Relaxed structures: ZrVCu2Ge4

In ZrVCu2Ge4, one Ge atom in 16 (next to 4 Cu and 4 V) was replaced by Al, Ga or In. All runs used one cell of 32 atoms, in which the atoms and the lattice relaxed.

ZrVCu2Ge4 (P4mm), relaxed in r2SCAN:
{"group": "P4mm", "cell": {"a": 3.691, "c": 8.934}, "sites": [["Cu", "2c", 0, 0.5, 0.2792], ["Ge", "1a", 0, 0, 0.4587], ["Ge", "1b", 0.5, 0.5, 0.0975], ["Ge", "2c", 0, 0.5, 0.752], ["V", "1b", 0.5, 0.5, 0.5363], ["Zr", "1a", 0, 0, 0.9989]]}

Al substituting for Ge (next to 4 Cu and 4 V) in ZrVCu2Ge4 (P4mm), 1 in 16, relaxed in r2SCAN:
{"group": "I4mm", "cell": {"a": 7.403, "c": 17.741}, "sites": [["Al", "2a", 0, 0, 0.2623], ["Cu", "8d", 0, 0.2454, 0.3576], ["Cu", "8d", 0, 0.2506, 0.8613], ["Ge", "2a", 0, 0, 0.7713], ["Ge", "4b", 0, 0.5, 0.2711], ["Ge", "8c", 0.249, 0.249, 0.4505], ["Ge", "8d", 0, 0.2495, 0.1263], ["Ge", "8d", 0, 0.2496, 0.6242], ["V", "8c", 0.243, 0.243, 0.7334], ["Zr", "2a", 0, 0, 0.0016], ["Zr", "2a", 0, 0, 0.4996], ["Zr", "4b", 0, 0.5, 0.001]]}

Al substituting for Ge (next to 4 Cu and 4 V) in ZrVCu2Ge4 (P4mm), 1 in 16, relaxed in PBEsol:
{"group": "I4mm", "cell": {"a": 7.371, "c": 17.539}, "sites": [["Al", "2a", 0, 0, 0.2626], ["Cu", "8d", 0, 0.2462, 0.3583], ["Cu", "8d", 0, 0.2507, 0.8616], ["Ge", "2a", 0, 0, 0.7706], ["Ge", "4b", 0, 0.5, 0.2701], ["Ge", "8c", 0.2491, 0.2491, 0.4521], ["Ge", "8d", 0, 0.2495, 0.6235], ["Ge", "8d", 0, 0.2498, 0.1256], ["V", "8c", 0.2427, 0.2427, 0.7334], ["Zr", "2a", 0, 0, 0.0011], ["Zr", "2a", 0, 0, 0.4991], ["Zr", "4b", 0, 0.5, 0.0004]]}

Al substituting for Ge (next to 4 Cu and 4 V) in ZrVCu2Ge4 (P4mm), 1 in 16, relaxed in HSE06:
{"group": "I4mm", "cell": {"a": 7.39, "c": 17.749}, "sites": [["Al", "2a", 0, 0, 0.2614], ["Cu", "8d", 0, 0.2468, 0.3581], ["Cu", "8d", 0, 0.2503, 0.8612], ["Ge", "2a", 0, 0, 0.7689], ["Ge", "4b", 0, 0.5, 0.2687], ["Ge", "8c", 0.2492, 0.2492, 0.4522], ["Ge", "8d", 0, 0.2495, 0.6243], ["Ge", "8d", 0, 0.2497, 0.1261], ["V", "8c", 0.2434, 0.2434, 0.7327], ["Zr", "2a", 0, 0, 0.0021], ["Zr", "2a", 0, 0, 0.5003], ["Zr", "4b", 0, 0.5, 0.0017]]}

Ga substituting for Ge (next to 4 Cu and 4 V) in ZrVCu2Ge4 (P4mm), 1 in 16, relaxed in r2SCAN:
{"group": "I4mm", "cell": {"a": 7.391, "c": 17.804}, "sites": [["Cu", "8d", 0, 0.2488, 0.3591], ["Cu", "8d", 0, 0.2502, 0.8608], ["Ga", "2a", 0, 0, 0.2666], ["Ge", "2a", 0, 0, 0.7708], ["Ge", "4b", 0, 0.5, 0.2706], ["Ge", "8c", 0.2494, 0.2494, 0.4508], ["Ge", "8d", 0, 0.2497, 0.1255], ["Ge", "8d", 0, 0.2498, 0.624], ["V", "8c", 0.2453, 0.2453, 0.7326], ["Zr", "2a", 0, 0, 0.0013], ["Zr", "2a", 0, 0, 0.4998], ["Zr", "4b", 0, 0.5, 0.0009]]}

Ga substituting for Ge (next to 4 Cu and 4 V) in ZrVCu2Ge4 (P4mm), 1 in 16, relaxed in PBEsol:
{"group": "I4mm", "cell": {"a": 7.361, "c": 17.595}, "sites": [["Cu", "8d", 0, 0.249, 0.3595], ["Cu", "8d", 0, 0.2504, 0.8611], ["Ga", "2a", 0, 0, 0.2662], ["Ge", "2a", 0, 0, 0.7701], ["Ge", "4b", 0, 0.5, 0.2697], ["Ge", "8c", 0.2495, 0.2495, 0.4523], ["Ge", "8d", 0, 0.2497, 0.6234], ["Ge", "8d", 0, 0.2498, 0.125], ["V", "8c", 0.2451, 0.2451, 0.7327], ["Zr", "2a", 0, 0, 0.0008], ["Zr", "2a", 0, 0, 0.4993], ["Zr", "4b", 0, 0.5, 0.0003]]}

Ga substituting for Ge (next to 4 Cu and 4 V) in ZrVCu2Ge4 (P4mm), 1 in 16, relaxed in HSE06:
{"group": "I4mm", "cell": {"a": 7.384, "c": 17.795}, "sites": [["Cu", "8d", 0, 0.2496, 0.3593], ["Cu", "8d", 0, 0.2499, 0.8608], ["Ga", "2a", 0, 0, 0.2646], ["Ge", "2a", 0, 0, 0.7684], ["Ge", "4b", 0, 0.5, 0.2682], ["Ge", "8c", 0.2496, 0.2496, 0.4525], ["Ge", "8d", 0, 0.2497, 0.6241], ["Ge", "8d", 0, 0.2498, 0.1256], ["V", "8c", 0.245, 0.245, 0.7321], ["Zr", "2a", 0, 0, 0.0019], ["Zr", "2a", 0, 0, 0.5004], ["Zr", "4b", 0, 0.5, 0.0015]]}

In substituting for Ge (next to 4 Cu and 4 V) in ZrVCu2Ge4 (P4mm), 1 in 16, relaxed in r2SCAN:
{"group": "I4mm", "cell": {"a": 7.427, "c": 17.894}, "sites": [["Cu", "8d", 0, 0.249, 0.8609], ["Cu", "8d", 0, 0.2575, 0.3625], ["Ge", "2a", 0, 0, 0.7709], ["Ge", "4b", 0, 0.5, 0.2704], ["Ge", "8c", 0.2492, 0.2492, 0.9515], ["Ge", "8d", 0, 0.2487, 0.6226], ["Ge", "8d", 0, 0.2514, 0.125], ["In", "2a", 0, 0, 0.2649], ["V", "8c", 0.2382, 0.2382, 0.731], ["Zr", "2a", 0, 0, 0.0021], ["Zr", "2a", 0, 0, 0.4985], ["Zr", "4b", 0, 0.5, 0.0007]]}

In substituting for Ge (next to 4 Cu and 4 V) in ZrVCu2Ge4 (P4mm), 1 in 16, relaxed in PBEsol:
{"group": "I4mm", "cell": {"a": 7.394, "c": 17.678}, "sites": [["Cu", "8d", 0, 0.2492, 0.8612], ["Cu", "8d", 0, 0.2575, 0.3628], ["Ge", "2a", 0, 0, 0.7703], ["Ge", "4b", 0, 0.5, 0.2694], ["Ge", "8c", 0.2492, 0.2492, 0.9531], ["Ge", "8d", 0, 0.2487, 0.622], ["Ge", "8d", 0, 0.2515, 0.1244], ["In", "2a", 0, 0, 0.2647], ["V", "8c", 0.2383, 0.2383, 0.7312], ["Zr", "2a", 0, 0, 0.0014], ["Zr", "2a", 0, 0, 0.498], ["Zr", "4b", 0, 0.5, 0.0001]]}

In substituting for Ge (next to 4 Cu and 4 V) in ZrVCu2Ge4 (P4mm), 1 in 16, relaxed in HSE06:
{"group": "I4mm", "cell": {"a": 7.419, "c": 17.885}, "sites": [["Cu", "8d", 0, 0.2482, 0.8607], ["Cu", "8d", 0, 0.2581, 0.3627], ["Ge", "2a", 0, 0, 0.768], ["Ge", "4b", 0, 0.5, 0.2679], ["Ge", "8c", 0.249, 0.249, 0.9533], ["Ge", "8d", 0, 0.2487, 0.6229], ["Ge", "8d", 0, 0.2514, 0.1249], ["In", "2a", 0, 0, 0.2642], ["V", "8c", 0.2392, 0.2392, 0.7305], ["Zr", "2a", 0, 0, 0.0025], ["Zr", "2a", 0, 0, 0.4992], ["Zr", "4b", 0, 0.5, 0.0013]]}

In substituting for Ge (next to 4 Cu and 4 V) in ZrVCu2Ge4 (P4mm), 1 in 16, relaxed in HSE12s:
{"group": "I4mm", "cell": {"a": 7.412, "c": 17.909}, "sites": [["Cu", "8d", 0, 0.2481, 0.8606], ["Cu", "8d", 0, 0.258, 0.3626], ["Ge", "2a", 0, 0, 0.7673], ["Ge", "4b", 0, 0.5, 0.2673], ["Ge", "8c", 0.249, 0.249, 0.9535], ["Ge", "8d", 0, 0.2488, 0.6231], ["Ge", "8d", 0, 0.2513, 0.1251], ["In", "2a", 0, 0, 0.2639], ["V", "8c", 0.2392, 0.2392, 0.7305], ["Zr", "2a", 0, 0, 0.0027], ["Zr", "2a", 0, 0, 0.4995], ["Zr", "4b", 0, 0.5, 0.0017]]}
